Relaxed structures: In2AlAsSb2

One point defect at a time was put into In2AlAsSb2: Al-on-As antisite (next to 2 Al and 2 In); In vacancy (site 1 of 4); Sb-on-In antisite (site 4 of 4). The perfect cell has 24 atoms. Its lattice was held, and the atoms relaxed.

A neutral Al-on-As antisite (next to 2 Al and 2 In) in In2AlAsSb2 (Pm), 24-atom cell, relaxed in r2SCAN:
24
Lattice="0 8.8568 0 -7.6627 -4.4284 -0.0227 0.032 4.4284 10.8306" pbc="T T T"
Al -7.548 -0.106 0.151
Al -7.548 4.534 0.151
As -0.092 4.395 2.646
As -0.092 8.89 2.646
Sb -3.744 2.214 2.663
Sb -3.737 6.643 2.726
Al -1.157 2.214 3.425
Al -1.127 6.643 3.394
In -5.239 0.014 3.574
In -5.239 4.415 3.574
Sb -1.147 2.214 6.063
Sb -1.142 6.643 6.06
Sb -5.14 -0.013 6.379
Sb -5.14 4.441 6.379
In -2.465 4.428 7.097
In -2.465 8.858 7.097
In -6.399 2.214 7.473
In -6.416 6.643 7.52
Sb -2.349 4.457 9.901
Sb -2.349 8.828 9.901
As -6.458 2.214 10.134
Al -6.696 6.643 10.135
In -4 6.643 10.681
In -3.847 2.214 10.756

A neutral Al-on-As antisite (next to 2 Al and 2 In) in In2AlAsSb2 (Pm), 24-atom cell, relaxed in PBEsol:
24
Lattice="0 8.8137 0 -7.6373 -4.4069 -0.024 0.0338 4.4069 10.8012" pbc="T T T"
Al -7.517 -0.119 0.155
Al -7.517 4.526 0.155
Sb -3.729 2.203 2.632
As -0.085 4.371 2.647
As -0.085 8.85 2.647
Sb -3.722 6.61 2.716
Al -1.159 2.203 3.418
Al -1.116 6.61 3.379
In -5.216 0.019 3.564
In -5.216 4.388 3.564
Sb -1.137 2.203 6.05
Sb -1.132 6.61 6.042
Sb -5.119 -0.019 6.359
Sb -5.119 4.426 6.359
In -2.453 4.406 7.087
In -2.453 8.815 7.087
In -6.373 2.203 7.444
In -6.4 6.61 7.508
Sb -2.335 4.459 9.88
Sb -2.335 8.762 9.88
As -6.408 2.203 10.093
Al -6.727 6.61 10.099
In -4.049 6.61 10.636
In -3.807 2.203 10.724

A neutral In vacancy (site 1 of 4) in In2AlAsSb2 (Pm), 24-atom cell, relaxed in r2SCAN:
23
Lattice="0 8.8568 0 -7.6627 -4.4284 -0.0227 0.032 4.4284 10.8306" pbc="T T T"
Al -7.656 0 0.078
Al -7.603 4.428 0.095
As -0.061 8.857 2.618
Sb -3.709 2.218 2.698
As -0.059 4.428 2.656
Sb -3.709 6.638 2.698
Al -1.115 2.199 3.491
Al -1.115 6.657 3.491
In -5.231 4.428 3.617
In -5.207 0 3.668
Sb -1.363 1.902 6.188
Sb -1.363 6.955 6.188
Sb -5.154 4.428 6.447
Sb -4.757 0 6.522
In -2.39 4.428 7.037
In -6.477 2.12 7.423
In -6.477 6.737 7.423
Sb -2.387 8.857 9.599
Sb -2.407 4.428 9.88
As -6.518 2.21 10.123
As -6.518 6.647 10.123
In -3.889 2.14 10.695
In -3.889 6.716 10.695

A neutral In vacancy (site 1 of 4) in In2AlAsSb2 (Pm), 24-atom cell, relaxed in PBEsol:
23
Lattice="0 8.8137 0 -7.6373 -4.4069 -0.024 0.0338 4.4069 10.8012" pbc="T T T"
Al -7.58 4.407 0.096
Al -0.009 4.407 0.093
As -0.067 8.814 2.625
Sb -3.696 2.21 2.68
As -0.064 4.407 2.667
Sb -3.696 6.604 2.68
Al -1.117 2.185 3.512
Al -1.117 6.628 3.512
In -5.216 4.407 3.61
In -5.185 0 3.663
Sb -1.4 1.823 6.215
Sb -1.4 6.991 6.215
Sb -5.135 4.407 6.433
Sb -4.649 0 6.514
In -2.358 4.407 7.018
In -6.458 2.082 7.39
In -6.458 6.731 7.39
Sb -2.368 8.814 9.462
Sb -2.407 4.407 9.855
As -6.494 2.197 10.087
As -6.494 6.617 10.087
In -3.867 2.102 10.648
In -3.867 6.711 10.648

A neutral Sb-on-In antisite (site 4 of 4) in In2AlAsSb2 (Pm), 24-atom cell, relaxed in r2SCAN:
24
Lattice="0 8.8568 0 -7.6627 -4.4284 -0.0227 0.032 4.4284 10.8306" pbc="T T T"
Al -7.586 0.009 0.127
Al -7.586 4.419 0.127
As -0.097 4.397 2.612
As -0.097 8.888 2.612
Sb -3.706 2.214 2.749
Sb -3.72 6.643 2.692
Al -1.104 6.643 3.347
Al -1.124 2.214 3.388
In -5.244 -0.001 3.493
In -5.244 4.429 3.493
Sb -1.229 2.214 6.011
Sb -1.146 6.643 6.016
Sb -5.162 0.019 6.317
Sb -5.162 4.41 6.317
In -2.481 4.464 7.079
In -2.481 8.822 7.079
In -6.452 2.214 7.503
Sb -6.472 6.643 7.555
Sb -2.368 4.428 9.879
Sb -2.368 8.857 9.879
As -6.506 2.214 10.157
As -6.468 6.643 10.577
In -3.885 2.214 10.722
In -3.844 6.643 10.794

A neutral Sb-on-In antisite (site 4 of 4) in In2AlAsSb2 (Pm), 24-atom cell, relaxed in PBEsol:
24
Lattice="0 8.8137 0 -7.6373 -4.4069 -0.024 0.0338 4.4069 10.8012" pbc="T T T"
Al -7.506 0.01 0.107
Al -7.506 4.397 0.107
As -0.081 4.395 2.596
As -0.081 8.825 2.596
Sb -3.702 6.61 2.721
Sb -3.74 2.203 2.759
Al -1.135 2.203 3.292
Al -1.095 6.61 3.326
In -5.238 -0.023 3.548
In -5.238 4.43 3.548
Sb -1.466 2.203 5.897
Sb -1.071 6.61 5.995
Sb -5.168 -0.051 6.376
Sb -5.168 4.458 6.376
In -2.479 4.502 7.078
In -2.479 8.718 7.078
In -6.375 2.203 7.505
Sb -6.675 6.61 7.518
Sb -2.307 4.393 9.864
Sb -2.307 8.828 9.864
As -6.436 2.203 10.141
As -6.364 6.61 10.335
In -3.833 2.203 10.725
In -3.76 6.61 10.774
